Relaxed structures: Ga2NP

In Ga2NP, every Ga atom was replaced by B, Al or In. Each began in the structure of Ga2NP, and the atoms and the lattice relaxed within its symmetry.

Ga2NP (P-4m2), relaxed in PBE+D3(BJ) (CP2K):
{"group": "P-4m2", "cell": {"a": 3.545, "c": 4.988}, "sites": [["Ga", "2g", 0, 0.5, 0.2923], ["N", "1c", 0.5, 0.5, 0.5], ["P", "1a", 0, 0, 0]]}

B2NP (P-4m2), relaxed in PBE+D3(BJ) (CP2K):
{"group": "P-4m2", "cell": {"a": 2.887, "c": 4.129}, "sites": [["B", "2g", 0, 0.5, 0.2925], ["N", "1c", 0.5, 0.5, 0.5], ["P", "1a", 0, 0, 0]]}

Al2NP (P-4m2), relaxed in PBE+D3(BJ) (CP2K):
{"group": "P-4m2", "cell": {"a": 3.472, "c": 4.872}, "sites": [["Al", "2g", 0, 0.5, 0.304], ["N", "1c", 0.5, 0.5, 0.5], ["P", "1a", 0, 0, 0]]}

Al2NP (P-4m2), held on the lattice of Ga2NP, relaxed in PBEsol (VASP):
{"group": "P-4m2", "cell": {"a": 3.523, "c": 4.953}, "sites": [["Al", "2g", 0, 0.5, 0.3041], ["N", "1c", 0.5, 0.5, 0.5], ["P", "1a", 0, 0, 0]]}

Al2NP (P-4m2), held on the lattice of Ga2NP, relaxed in PBE+D3(BJ) (CP2K):
{"group": "P-4m2", "cell": {"a": 3.545, "c": 4.988}, "sites": [["Al", "2g", 0, 0.5, 0.3013], ["N", "1c", 0.5, 0.5, 0.5], ["P", "1a", 0, 0, 0]]}
